Relaxed structures: TaNb2Se6

Sheets with different numbers of (001) layers were taken from layered TaNb2Se6, stacked as in the bulk. Indices refer to the conventional cell of the ordered crystal (C2/m). On the hexagonal axes of the simpler crystal in which Nb and Ta aren't told apart, (001) is of the type {0001}. Each sheet stands free in vacuum, and its atoms and in-plane lattice relaxed.

TaNb2Se6 (C2/m), relaxed in PBE+D3(BJ) (GPAW):
{"group": "C2/m", "cell": {"a": 17.875, "b": 3.426, "c": 6.102, "beta": 90.34}, "sites": [["Nb", "4i", 0.1736, 0.5, 0.0006], ["Se", "4i", 0.057, 0.5, 0.2697], ["Se", "4i", 0.1115, 0, 0.7324], ["Se", "4i", 0.2222, 0, 0.2852], ["Ta", "2a", 0, 0, 0]]}

A sheet of TaNb2Se6 (C2/m), 1 layer, relaxed in PBE+D3(BJ) (GPAW):
9
Lattice="9.1197 -0.0034 0 -0.6474 3.3783 0 0 0 16.4857" pbc="T T F"
Se 4.576 2.628 6.491
Se 1.97 0.378 6.607
Se 7.798 1.495 6.604
Ta 0 0 8.243
Nb 5.737 1.099 8.243
Nb 2.736 2.275 8.243
Se 0.674 1.88 9.882
Se 6.502 2.997 9.879
Se 3.896 0.747 9.995

A sheet of TaNb2Se6 (C2/m), 2 layers, relaxed in PBE+D3(BJ) (GPAW):
18
Lattice="9.1181 0.0062 0 -0.6438 3.3592 0 0 0 22.6012" pbc="T T F"
Se 7.817 1.498 6.517
Se 4.635 2.63 6.471
Se 1.966 0.377 6.672
Nb 5.842 1.12 8.247
Nb 2.851 2.288 8.231
Ta 8.329 3.338 8.246
Se 0.683 1.872 9.796
Se 3.932 0.754 9.975
Se 6.491 2.985 9.951
Se 1.947 0.373 12.65
Se 4.506 2.605 12.626
Se 7.756 1.486 12.805
Ta 0.109 0.021 14.355
Nb 5.588 1.071 14.37
Nb 2.597 2.239 14.354
Se 6.472 2.982 15.929
Se 3.803 0.729 16.131
Se 0.621 1.86 16.084
